Relaxed structures: NbZrCN

Hydrostatic pressure was applied to NbZrCN. The atoms and the lattice relaxed at each pressure.

NbZrCN (R3m), at 2.5 GPa, relaxed in PBE (VASP):
{"group": "R3m", "cell": {"a": 3.202, "c": 15.765}, "sites": [["C", "3a", 0, 0, 0.7467], ["N", "3a", 0, 0, 0.2525], ["Nb", "3a", 0, 0, 0.0028], ["Zr", "3a", 0, 0, 0.498]]}

NbZrCN (R3m), at 5 GPa, relaxed in PBE (VASP):
{"group": "R3m", "cell": {"a": 3.193, "c": 15.716}, "sites": [["C", "3a", 0, 0, 0.7467], ["N", "3a", 0, 0, 0.2525], ["Nb", "3a", 0, 0, 0.0027], ["Zr", "3a", 0, 0, 0.4981]]}

NbZrCN (R3m), at 10 GPa, relaxed in PBE (VASP):
{"group": "R3m", "cell": {"a": 3.176, "c": 15.625}, "sites": [["C", "3a", 0, 0, 0.2533], ["N", "3a", 0, 0, 0.7474], ["Nb", "3a", 0, 0, 0.9975], ["Zr", "3a", 0, 0, 0.5018]]}
